Relaxed structures: CsPbBr3

The crystal structure of CsPbBr3 was changed from Pm-3m to Amm2, I4/mcm or Pnma. The composition was held, and the atoms and the lattice relaxed within each structure's symmetry.

CsPbBr3 (Amm2), unstable to distortion according to a learned potential, relaxed in PBEsol (VASP):
{"group": "Amm2", "cell": {"a": 5.976, "b": 11.462, "c": 11.463}, "sites": [["Br", "2a", 0, 0, 0.3071], ["Br", "2a", 0, 0, 0.6745], ["Br", "4d", 0, 0.1837, 0.9927], ["Br", "4e", 0.5, 0.2485, 0.2422], ["Cs", "2b", 0.5, 0, 0.4913], ["Cs", "2b", 0.5, 0, 0.9999], ["Pb", "4d", 0, 0.2493, 0.7427]]}

CsPbBr3 (Amm2), unstable to distortion according to a learned potential, relaxed in LDA (CP2K):
{"group": "Amm2", "cell": {"a": 5.911, "b": 11.179, "c": 11.186}, "sites": [["Br", "2a", 0, 0, 0.3089], ["Br", "2a", 0, 0, 0.6624], ["Br", "4d", 0, 0.1768, 0.9932], ["Br", "4e", 0.5, 0.2492, 0.244], ["Cs", "2b", 0.5, 0, 0.0082], ["Cs", "2b", 0.5, 0, 0.488], ["Pb", "4d", 0, 0.2473, 0.743]]}
